Trigonal BiGaSb2S6 from first principles

This crystal was modelled from BiInSb2Te6 (R3m; itself made from BiSb3Te6 by substitution) by replacing Te by S, then replacing In by Ga.

Method
r2SCAN+D3(BJ): meta-GGA DFT (our DFT code), gave the structure
HSE06+D3(BJ): hybrid DFT (our DFT code), relaxed for itself

Computing times, on virtual CPUs of a shared AMD EPYC server
Method | k-points | One run
r2SCAN+D3(BJ) (our DFT code) | 7×7×7 | 1.8 min on 1 CPU
r2SCAN+D3(BJ) (VASP) | 7×7×7 | not given
r2SCAN+D3(BJ)-ATM (our DFT code) | 7×7×7 | 51 s on 1 CPU
M08-HX (VASP) | 4×4×4 | not given
HSE06+D3(BJ) (our DFT code) | 4×4×4 | 88 s on 2 CPUs
One run is the wall time to compute the 10-atom cell from scratch, at fixed geometry with those k-points, plus any analysis of its bands, orbitals and charges, which differs between methods. Semilocal runs correct the energies, forces and stresses of HSE06+D3(BJ) (our DFT code) for a coarse k-mesh, and a single run's time leaves them out.

A machine-learned potential finds that this structure, once disturbed, distorts and gains at least 15 meV per atom. Spin-orbit coupling is left out of the properties listed below, though the crystal holds Bi and Sb. The formation energy's elemental references include the S8 molecule. HSE06+D3(BJ) (our DFT code): In tests on layered crystals, this functional made a layer's own lattice about 1% too small, and put the layers about 3% too close. The HSE06+D3(BJ) k-mesh is coarse, which can put its gap about 0.05 eV off.

Structure
The crystal is trigonal (R3m). Its primitive cell in fractional coordinates:
a, b, c = 3.825, 3.825, 18.473 Å; α, β, γ = 95.94°, 90°, 120°
Ga 0.3008 0.6016 0.9023
Sb 0.6956 0.3911 0.0867
Sb 0.7997 0.5993 0.399
S 0.6156 0.2312 0.8468
S 0.1066 0.2133 0.3199
S 0.896 0.7921 0.6881
S 0.3883 0.7765 0.1648
S 0.9965 0.9931 0.9896
S 0.4994 0.9988 0.4982
Bi 0.2015 0.403 0.6045

Properties
Method | Band gap (eV) | Formation energy (eV/atom) | Volume per atom (Å³) | Harmonic-mean electron mass (m_e)
r2SCAN+D3(BJ) | 0.68 | −0.428 | 23.23 | 0.329
HSE06+D3(BJ) | 0.77 | −0.443 | 22.11 | 0.275

In r2SCAN+D3(BJ) the gap is indirect; the valence edge is mainly S p. M08-HX typically makes a semiconductor's gap 2.1 eV too wide. The hybrid M08-HX in the program VASP disagrees on the band gap, giving 2.97 eV. Local-orbital LDA in the program SIESTA disagrees on the band gap, giving 0.00 eV. LMBJ in the program VASP has no result, as it failed a test of convergence.

Stability
At 0 K, r2SCAN+D3(BJ) finds it unstable, with imaginary vibration at the zone centre (down to 29i cm⁻¹).